Relaxed structures: Ge2SnSe2Te

Shear strain was applied to Ge2SnSe2Te between [001] and [100]. The strain is the decrease of the right angle between them, in hundredths of a radian. Indices refer to the conventional cell of the ordered crystal (Imm2). Only the atoms relaxed in the strained cells.

Ge2SnSe2Te (Imm2), unstable to distortion according to a learned potential, relaxed in rev-vdW-DF2 (CP2K):
{"group": "Imm2", "cell": {"a": 4.156, "b": 5.98, "c": 13.142}, "sites": [["Ge", "2a", 0, 0, 0.3178], ["Ge", "2a", 0, 0, 0.9975], ["Se", "2b", 0, 0.5, 0.6856], ["Se", "2b", 0, 0.5, 0.9999], ["Sn", "2a", 0, 0, 0.647], ["Te", "2b", 0, 0.5, 0.3523]]}

Ge2SnSe2Te (Imm2), +1.5% shear strain between [001] and [100], relaxed in PBEsol (VASP):
{"group": "Cm", "cell": {"a": 13.141, "b": 5.819, "c": 4.084, "beta": 107.25}, "sites": [["Ge", "2a", 0.1783, 0.5, 0.6868], ["Ge", "2a", 0.498, 0.5, 0.0046], ["Se", "2a", 0.005, 0.5, 0.9979], ["Se", "2a", 0.3177, 0.5, 0.3115], ["Sn", "2a", 0.3509, 0, 0.3527], ["Te", "2a", 0.1501, 0, 0.6465]]}

Ge2SnSe2Te (Imm2), +1.5% shear strain between [001] and [100], relaxed in rev-vdW-DF2 (CP2K):
{"group": "Cm", "cell": {"a": 13.719, "b": 5.981, "c": 4.158, "beta": 106.78}, "sites": [["Ge", "2a", 0.0024, 0, 0.0077], ["Ge", "2a", 0.1822, 0.5, 0.691], ["Se", "2a", 0.0002, 0.5, 0.993], ["Se", "2a", 0.3145, 0.5, 0.3098], ["Sn", "2a", 0.3529, 0, 0.355], ["Te", "2a", 0.1478, 0, 0.6436]]}

Ge2SnSe2Te (Imm2), +3% shear strain between [001] and [100], relaxed in PBEsol (VASP):
{"group": "Cm", "cell": {"a": 13.083, "b": 5.819, "c": 4.085, "beta": 106.47}, "sites": [["Ge", "2a", 0.1784, 0.5, 0.6933], ["Ge", "2a", 0.498, 0.5, 0.0109], ["Se", "2a", 0.0049, 0.5, 0.9917], ["Se", "2a", 0.3178, 0.5, 0.3061], ["Sn", "2a", 0.3508, 0, 0.3542], ["Te", "2a", 0.1502, 0, 0.6437]]}

Ge2SnSe2Te (Imm2), +3% shear strain between [001] and [100], relaxed in rev-vdW-DF2 (CP2K):
{"group": "Cm", "cell": {"a": 13.66, "b": 5.981, "c": 4.159, "beta": 106.0}, "sites": [["Ge", "2a", 0.0023, 0, 0.0122], ["Ge", "2a", 0.1821, 0.5, 0.6972], ["Se", "2a", 0.0002, 0.5, 0.9873], ["Se", "2a", 0.3147, 0.5, 0.3062], ["Sn", "2a", 0.3528, 0, 0.3564], ["Te", "2a", 0.1478, 0, 0.6408]]}

Ge2SnSe2Te (Imm2), +4.5% shear strain between [001] and [100], relaxed in PBEsol (VASP):
{"group": "Cm", "cell": {"a": 13.026, "b": 5.819, "c": 4.085, "beta": 105.68}, "sites": [["Ge", "2a", 0.1785, 0.5, 0.6979], ["Ge", "2a", 0.4981, 0.5, 0.016], ["Se", "2a", 0.0046, 0.5, 0.9869], ["Se", "2a", 0.3177, 0.5, 0.3022], ["Sn", "2a", 0.3507, 0, 0.3553], ["Te", "2a", 0.1503, 0, 0.6417]]}

Ge2SnSe2Te (Imm2), +4.5% shear strain between [001] and [100], relaxed in rev-vdW-DF2 (CP2K):
{"group": "Cm", "cell": {"a": 13.602, "b": 5.981, "c": 4.159, "beta": 105.21}, "sites": [["Ge", "2a", 0.0023, 0, 0.0169], ["Ge", "2a", 0.1823, 0.5, 0.702], ["Se", "2a", 0.0001, 0.5, 0.9821], ["Se", "2a", 0.3148, 0.5, 0.3027], ["Sn", "2a", 0.3528, 0, 0.358], ["Te", "2a", 0.1478, 0, 0.6383]]}
